Relaxed structures: SiO2

Films of SiO2 with (100) faces were cut to different thicknesses. Each has the bulk's composition, and bare surfaces. The in-plane lattice was held at the bulk's, and all atoms relaxed.

The (100) surface of SiO2 (P21), 4.4 Å film, relaxed in PBEsol (Quantum ESPRESSO):
12
Lattice="5.0719 0 0 0 8.3221 0 0 0 16.4478" pbc="T T F"
O 1.228 4.517 7.091
O 1.228 7.98 7.091
O 2.378 2.088 7.556
Si 2.255 0.557 8.049
Si 2.255 3.618 8.05
O 3.765 0.007 8.224
O 3.765 4.168 8.224
Si 0.204 4.718 8.398
Si 0.204 7.779 8.398
O 0.081 6.249 8.892
O 1.231 0.356 9.357
O 1.23 3.819 9.357

The (100) surface of SiO2 (P21), 8.7 Å film, relaxed in PBEsol (Quantum ESPRESSO):
24
Lattice="5.0719 0 0 0 8.3221 0 0 0 20.8067" pbc="T T F"
O 0.616 4.549 7.698
O 0.607 7.952 7.696
O 1.573 2.088 8.001
Si 1.716 0.551 8.441
Si 1.723 3.624 8.443
O 3.275 0.204 8.477
O 3.284 3.966 8.478
Si 4.64 4.683 9.044
Si 4.633 7.815 9.044
O 4.398 6.249 9.226
O 0.884 0.269 9.903
O 0.891 3.907 9.905
O 4.034 4.43 10.904
O 4.027 8.068 10.902
O 0.52 2.088 11.58
Si 0.278 0.522 11.762
Si 0.285 3.654 11.762
O 1.642 4.365 12.33
O 1.634 8.127 12.328
Si 3.202 4.713 12.365
Si 3.195 7.785 12.363
O 3.345 6.249 12.806
O 4.301 0.388 13.109
O 4.311 3.791 13.111

The (100) surface of SiO2 (P21), 13.1 Å film, relaxed in PBEsol (Quantum ESPRESSO):
36
Lattice="5.0719 0 0 0 8.3221 0 0 0 25.1657" pbc="T T F"
O 2.075 4.961 6.816
O 1.975 2.23 7.421
O 0.696 8.142 7.451
Si 1.98 0.716 7.734
Si 2.27 3.895 7.901
O 3.252 8.247 8.219
O 3.751 3.659 8.616
Si 4.733 7.693 8.655
O 4.694 6.143 8.95
O 1.248 3.966 9.223
Si 4.833 4.565 9.384
O 0.224 0.264 9.904
O 4.523 4.562 11
Si 4.915 0.464 11.496
O 3.474 8.071 11.703
O 4.84 2.04 11.806
Si 4.926 3.599 12.23
O 0.947 8.049 12.406
O 1.358 3.888 12.759
Si 2.45 7.76 12.935
O 2.537 6.201 13.36
O 3.903 3.91 13.463
Si 2.461 4.625 13.669
O 2.854 0.401 14.166
O 2.08 4.425 15.261
Si 2.544 0.404 15.782
O 1.057 8.127 15.943
O 2.683 1.982 16.216
Si 2.644 3.532 16.51
O 3.625 7.82 16.55
O 4.125 4.086 16.946
Si 0.034 8.056 17.265
Si 0.325 4.877 17.432
O 1.608 3.981 17.715
O 0.33 6.391 17.745
O 0.23 0.8 18.349
